Crystal record: Hf2ZrNb2N5 (I4mm)

The starting structure is that of HfN (Fm-3m), with 1/5 of the Hf replaced by Zr and 2/5 of the Hf replaced by Nb in one ordered arrangement.

VASP relaxed the cell in PBE, with PBE PAW potentials (N, Zr_sv, Nb_sv, Hf_pv), a 520 eV cutoff, Gaussian smearing of 0.1 eV. A copy was also relaxed with the machine-learned potential PET-MAD-S 1.6.

Computing times, on virtual CPUs of a shared server
Method | k-points | One run
PBE (VASP) | 10×10×10 | 3 min on 4 CPUs
PET-MAD-S 1.6 | n/a | under 1 s on 1 CPU
One run is the wall time to compute the 10-atom cell from scratch, at fixed geometry with those k-points, plus any analysis of its bands, orbitals and charges, which differs between methods.

A machine-learned potential finds that this structure, once disturbed, distorts and gains at least 6 meV per atom. The density of states is a broadened average over interpolated bands, and can be 20% or more from the value at the Fermi level itself. The k-mesh alone can make changes of about 3% in the density of states, so its trend here is hardly resolved.

{"space_group": "I4mm (No. 107)", "abc_angstrom": [3.178, 3.178, 22.605], "angles": [90, 90, 90], "sites": [["N", "2a", 0, 0, 0.1028], ["N", "2a", 0, 0, 0.6993], ["N", "2a", 0, 0, 0.3008], ["N", "2a", 0, 0, 0.9009], ["N", "2a", 0, 0, 0.4964], ["Zr", "2a", 0, 0, 0.5958], ["Nb", "2a", 0, 0, 0.0018], ["Nb", "2a", 0, 0, 0.8001], ["Hf", "2a", 0, 0, 0.2032], ["Hf", "2a", 0, 0, 0.3988]]}

Formation energy (eV/atom): PBE gives −1.471, PET-MAD-S 1.6 gives −1.635
Volume per atom (Å³): PBE gives 11.42, PET-MAD-S 1.6 gives 11.43
Bulk modulus (GPa): PET-MAD-S 1.6 gives 235
Density of states at E_F (states/eV per atom): PBE gives 0.35

It has no band gap in PBE.

At 0 K, PET-MAD-S 1.6 finds it unstable, with imaginary vibration in a supercell of 40 atoms (down to 185i cm⁻¹).